Relaxed structures: Cu2HgSnS4

The amount of Si in Cu2HgSnS4 was varied, by putting it in place of one S atom in cells of 32 and 8 atoms. In each cell the atoms and the lattice relaxed.

Cu2HgSnS4 (I-42m), relaxed in PBEsol+U (VASP):
{"group": "I-42m", "cell": {"a": 5.547, "c": 10.849}, "sites": [["Cu", "4d", 0, 0.5, 0.25], ["Hg", "2a", 0, 0, 0], ["S", "8i", 0.2412, 0.2412, 0.3582], ["Sn", "2b", 0, 0, 0.5]]}

Cu2HgSnS4 (I-42m), relaxed in SOGGA (VASP):
{"group": "I-42m", "cell": {"a": 5.517, "c": 10.825}, "sites": [["Cu", "4d", 0, 0.5, 0.25], ["Hg", "2a", 0, 0, 0], ["S", "8i", 0.242, 0.242, 0.357], ["Sn", "2b", 0, 0, 0.5]]}

Si substituting for S in Cu2HgSnS4 (I-42m), 6.25% Si, relaxed in r2SCAN (our DFT code) (doubtful: the k-mesh, or the interpolation on it, may be too coarse):
32
Lattice="-5.588 5.588 0.002 -5.5471 -5.5471 0 0.0184 -5.5655 11.0592" pbc="T T T"
Hg -5.615 0.068 0.094
Sn -8.348 2.801 0.053
S -4.107 -4.12 1.584
S -7.041 -1.402 1.603
S -1.427 -1.44 1.584
S -4.145 1.494 1.603
Cu -5.54 -2.735 2.724
Cu -2.812 -0.007 2.724
Cu -8.366 0.048 2.797
Cu -5.595 2.819 2.797
S -6.891 -4.203 3.901
S -9.819 -1.275 3.996
S -4.224 -1.324 4.005
S -6.923 1.375 4.028
Hg -8.334 -2.76 5.429
Sn -5.591 -5.503 5.515
Sn -5.567 0.02 5.542
Hg -2.788 -2.759 5.572
S -6.862 -6.867 7.12
S -9.694 -4.226 7.066
S -4.227 -4.232 7.12
S -6.868 -1.4 7.066
Cu -5.425 -8.301 8.194
Cu -2.793 -5.669 8.194
Cu -8.35 -5.604 8.372
Cu -5.491 -2.745 8.372
Si -1.39 -4.157 9.215
S -7.009 -4.085 9.528
S -4.109 -6.986 9.572
S -4.124 -1.423 9.619
Hg -0.161 -5.386 10.948
Sn -2.683 -2.864 11.042

Si substituting for S in Cu2HgSnS4 (I-42m), 6.25% Si, relaxed in PBEsol (our DFT code) (doubtful: the k-mesh, or the interpolation on it, may be too coarse):
32
Lattice="-5.5283 5.5283 0.0009 -5.4961 -5.4961 0 0.0152 -5.5113 11.0067" pbc="T T T"
Hg -5.565 0.069 0.091
Sn -8.261 2.765 0.056
S -4.097 -4.095 1.59
S -6.966 -1.381 1.607
S -1.401 -1.399 1.59
S -4.115 1.47 1.607
Cu -5.492 -2.706 2.722
Cu -2.79 -0.004 2.722
Cu -8.289 0.044 2.784
Cu -5.54 2.793 2.784
S -6.848 -4.144 3.861
S -9.714 -1.278 3.96
S -4.167 -1.329 3.965
S -6.871 1.375 3.976
Hg -8.262 -2.73 5.417
Sn -5.549 -5.444 5.49
Sn -5.515 0.019 5.507
Hg -2.761 -2.735 5.55
S -6.807 -6.825 7.111
S -9.58 -4.191 7.055
S -4.167 -4.185 7.111
S -6.801 -1.412 7.055
Cu -5.341 -8.207 8.138
Cu -2.785 -5.651 8.138
Cu -8.262 -5.559 8.336
Cu -5.433 -2.73 8.336
Si -1.36 -4.136 9.126
S -4.089 -6.903 9.522
S -6.93 -4.062 9.457
S -4.094 -1.403 9.566
Hg -0.158 -5.338 10.907
Sn -2.641 -2.856 10.986

Si substituting for S in Cu2HgSnS4 (I-42m), 6.25% Si, relaxed in SOGGA (VASP) (doubtful: the k-mesh, or the interpolation on it, may be too coarse):
32
Lattice="-5.5096 5.5096 -0.0023 -5.4777 -5.4777 0 0.0182 -5.4959 10.9559" pbc="T T T"
Sn -2.724 -2.753 0.057
Hg -5.554 0.077 0.094
S -4.082 -4.084 1.579
S -6.946 -1.381 1.599
S -1.394 -1.395 1.579
S -4.097 1.468 1.599
Cu -5.471 -2.696 2.705
Cu -2.782 -0.007 2.705
Cu -8.261 0.045 2.771
Cu -5.522 2.783 2.771
S -6.823 -4.132 3.836
S -9.686 -1.269 3.941
S -4.152 -1.326 3.948
S -6.845 1.368 3.957
Hg -8.236 -2.719 5.385
Sn -5.535 -5.42 5.466
Hg -2.751 -2.726 5.531
Sn -5.495 0.018 5.481
S -9.539 -4.188 7.019
S -6.768 -1.416 7.019
S -6.776 -6.803 7.08
S -4.152 -4.179 7.08
Cu -5.303 -8.177 8.094
Cu -2.778 -5.652 8.094
Cu -8.232 -5.549 8.302
Cu -5.406 -2.723 8.302
Si -1.359 -4.118 9.057
S -6.908 -4.048 9.409
S -4.074 -6.881 9.489
S -4.078 -1.4 9.532
Hg -0.166 -5.312 10.848
Sn -2.622 -2.856 10.93

Si substituting for S in Cu2HgSnS4 (I-42m), 6.25% Si, relaxed in r2SCAN+D3(BJ)-ATM (our DFT code) (doubtful: the k-mesh, or the interpolation on it, may be too coarse):
32
Lattice="-5.5641 5.5641 -0.0012 -5.5216 -5.5216 0 0.0225 -5.5441 11.0195" pbc="T T T"
Sn -8.311 2.789 0.05
Hg -5.593 0.071 0.091
S -4.088 -4.106 1.579
S -7.009 -1.395 1.597
S -1.416 -1.433 1.579
S -4.126 1.487 1.597
Cu -5.513 -2.722 2.713
Cu -2.8 -0.009 2.713
Cu -8.327 0.048 2.785
Cu -5.569 2.805 2.785
S -6.861 -4.182 3.881
S -9.776 -1.267 3.979
S -4.202 -1.32 3.987
S -6.892 1.371 4.01
Hg -8.298 -2.745 5.405
Sn -5.569 -5.475 5.495
Sn -5.541 0.019 5.52
Hg -2.776 -2.746 5.553
S -9.643 -4.209 7.04
S -6.834 -1.4 7.04
S -6.829 -6.839 7.096
S -4.205 -4.215 7.096
Cu -5.39 -8.263 8.16
Cu -2.78 -5.653 8.16
Cu -8.31 -5.582 8.342
Cu -5.461 -2.734 8.342
Si -1.379 -4.143 9.174
S -4.089 -6.955 9.539
S -6.974 -4.069 9.487
S -4.106 -1.416 9.589
Hg -0.161 -5.36 10.913
Sn -2.664 -2.857 10.998

Si substituting for S in Cu2HgSnS4 (I-42m), 6.25% Si, relaxed in HSE06 (our DFT code):
32
Lattice="-5.5996 5.5996 0.0205 -5.5514 -5.5514 0 0.0038 -5.5552 11.1518" pbc="T T T"
Sn -8.243 -2.86 0.03
Sn -2.769 -2.783 0.046
Hg -5.648 0.096 0.13
S -4.121 -4.106 1.544
S -1.445 -1.43 1.544
S -7.056 -1.399 1.603
S -4.153 1.504 1.603
Cu -5.545 -2.73 2.765
Cu -2.822 -0.006 2.765
Cu -8.395 0.062 2.83
Cu -5.613 2.843 2.83
S -6.892 -4.211 4.004
S -9.841 -1.262 4.092
S -4.237 -1.315 4.101
S -6.934 1.382 4.116
Hg -8.344 -2.759 5.487
Sn -5.589 -5.514 5.569
Hg -2.783 -2.768 5.617
Sn -5.581 0.03 5.597
S -6.887 -6.846 7.139
S -9.732 -4.216 7.098
S -4.257 -4.216 7.139
S -6.887 -1.371 7.098
Cu -5.411 -8.262 8.24
Cu -2.841 -5.692 8.24
Cu -8.375 -5.582 8.46
Cu -5.521 -2.728 8.46
Si -1.408 -4.143 9.298
S -4.139 -6.963 9.701
S -7.047 -4.056 9.665
S -4.123 -1.429 9.741
Hg -0.123 -5.428 11.032

Si substituting for S in Cu2HgSnS4 (I-42m), 6.25% Si, relaxed in LDA (CP2K) (doubtful: the k-mesh, or the interpolation on it, may be too coarse):
32
Lattice="-5.4816 5.4816 0.0033 -5.4477 -5.4477 0 0.0136 -5.4613 10.9216" pbc="T T T"
Hg -5.508 0.06 0.082
Sn -8.192 2.744 0.054
S -4.055 -4.051 1.575
S -6.909 -1.369 1.592
S -1.396 -1.392 1.575
S -4.079 1.462 1.592
Cu -5.447 -2.681 2.703
Cu -2.766 -0.001 2.703
Cu -8.215 0.047 2.766
Cu -5.495 2.768 2.766
S -6.782 -4.113 3.836
S -9.636 -1.259 3.93
S -4.137 -1.311 3.934
S -6.809 1.362 3.951
Sn -5.498 -5.398 5.45
Hg -8.191 -2.704 5.375
Hg -2.74 -2.708 5.508
Sn -5.466 0.019 5.462
S -9.504 -4.155 6.995
S -6.74 -1.391 6.995
S -6.747 -6.758 7.053
S -4.138 -4.149 7.053
Cu -5.308 -8.144 8.081
Cu -2.752 -5.587 8.081
Cu -8.191 -5.497 8.267
Cu -5.399 -2.705 8.267
Si -1.356 -4.091 9.096
S -4.05 -6.845 9.444
S -6.876 -4.019 9.389
S -4.056 -1.391 9.485
Hg -0.135 -5.312 10.835
Sn -2.628 -2.819 10.904

Si substituting for S in Cu2HgSnS4 (I-42m), 25% Si, relaxed in r2SCAN (our DFT code):
8
Lattice="5.514 -0.2688 0.0297 0.2688 -5.514 0.0297 -2.9203 2.9203 -5.709" pbc="T T T"
S -1.236 -1.299 -3.982
S 1.299 1.236 -3.982
Cu 0.296 -2.667 -2.901
Cu 2.667 -0.296 -2.901
Si 4.333 -4.333 -1.746
S 1.448 -1.448 -1.349
Hg 5.508 -5.508 0.016
Sn 2.948 -2.948 -0.015

Si substituting for S in Cu2HgSnS4 (I-42m), 25% Si, relaxed in PBEsol (our DFT code):
8
Lattice="5.4394 -0.2545 0.026 0.2545 -5.4394 0.026 -2.8718 2.8718 -5.6929" pbc="T T T"
S -1.234 -1.29 -3.957
S 1.29 1.234 -3.957
Cu 0.303 -2.605 -2.899
Cu 2.605 -0.303 -2.899
Si 4.29 -4.29 -1.782
S 1.405 -1.405 -1.351
Hg 5.433 -5.433 0.029
Sn 2.917 -2.917 -0.029

Si substituting for S in Cu2HgSnS4 (I-42m), 25% Si, relaxed in PBEsol+U (VASP):
8
Lattice="5.4548 -0.2862 0.0406 0.2862 -5.4548 0.0406 -2.9101 2.9101 -5.6751" pbc="T T T"
S -1.232 -1.268 -3.923
S 1.268 1.232 -3.923
Cu 0.333 -2.582 -2.895
Cu 2.582 -0.333 -2.895
Si 4.33 -4.33 -1.772
S 1.418 -1.418 -1.295
Sn 2.942 -2.942 -0.016
Hg 5.462 -5.462 0.059

Si substituting for S in Cu2HgSnS4 (I-42m), 25% Si, relaxed in SOGGA (VASP):
8
Lattice="5.4112 -0.2767 0.0341 0.2767 -5.4112 0.0341 -2.8768 2.8768 -5.6693" pbc="T T T"
S -1.214 -1.281 -3.929
S 1.281 1.214 -3.929
Cu 0.341 -2.576 -2.887
Cu 2.576 -0.341 -2.887
Si 4.276 -4.276 -1.78
S 1.391 -1.391 -1.307
Hg 5.403 -5.403 0.049
Sn 2.912 -2.912 -0.03

Si substituting for S in Cu2HgSnS4 (I-42m), 25% Si, relaxed in r2SCAN+D3(BJ)-ATM (our DFT code):
8
Lattice="5.4858 -0.2768 0.0358 0.2768 -5.4858 0.0358 -2.9161 2.9161 -5.6928" pbc="T T T"
S -1.227 -1.293 -3.963
S 1.293 1.227 -3.963
Cu 0.305 -2.647 -2.89
Cu 2.647 -0.305 -2.89
Si 4.316 -4.316 -1.737
S 1.434 -1.434 -1.329
Hg 5.48 -5.48 0.03
Sn 2.936 -2.936 -0.014

Si substituting for S in Cu2HgSnS4 (I-42m), 25% Si, relaxed in LDA (CP2K):
8
Lattice="5.4034 -0.2476 0.0266 0.2476 -5.4034 0.0266 -2.8509 2.8509 -5.639" pbc="T T T"
S -1.222 -1.285 -3.926
S 1.285 1.222 -3.926
Cu 0.29 -2.6 -2.872
Cu 2.6 -0.29 -2.872
Si 4.241 -4.241 -1.74
S 1.393 -1.393 -1.344
Hg 5.405 -5.405 0.03
Sn 2.885 -2.885 -0.026
